Relaxed structures: Rb2MnSe2

Shear strain was applied to Rb2MnSe2 between [010] and [100]. The strain is the decrease of the right angle between them, in hundredths of a radian. Only the atoms relaxed in the strained cells.

Rb2MnSe2 (Ibam), +1.8% shear strain between [010] and [100], spin-polarized, relaxed in PBE (GPAW):
{"group": "C2/m", "cell": {"a": 15.581, "b": 6.691, "c": 7.355, "beta": 117.13}, "sites": [["Mn", "4g", 0, 0.2503, 0], ["Rb", "4i", 0.1451, 0, 0.4756], ["Rb", "4i", 0.1472, 0.5, 0.8123], ["Se", "4i", 0.1009, 0, 0.9124], ["Se", "4i", 0.101, 0.5, 0.2839]]}

Rb2MnSe2 (Ibam), +3.6% shear strain between [010] and [100], spin-polarized, relaxed in PBE (GPAW):
{"group": "C2/m", "cell": {"a": 15.465, "b": 6.691, "c": 7.356, "beta": 116.32}, "sites": [["Mn", "4g", 0, 0.2505, 0], ["Rb", "4i", 0.1441, 0, 0.4725], ["Rb", "4i", 0.1484, 0.5, 0.8113], ["Se", "4i", 0.1009, 0, 0.9096], ["Se", "4i", 0.101, 0.5, 0.2812]]}

Rb2MnSe2 (Ibam), +5.4% shear strain between [010] and [100], spin-polarized, relaxed in PBE (GPAW):
{"group": "C2/m", "cell": {"a": 15.349, "b": 6.691, "c": 7.357, "beta": 115.5}, "sites": [["Mn", "4g", 0, 0.2508, 0], ["Rb", "4i", 0.1431, 0, 0.4693], ["Rb", "4i", 0.1495, 0.5, 0.8104], ["Se", "4i", 0.1009, 0, 0.9067], ["Se", "4i", 0.1011, 0.5, 0.2785]]}
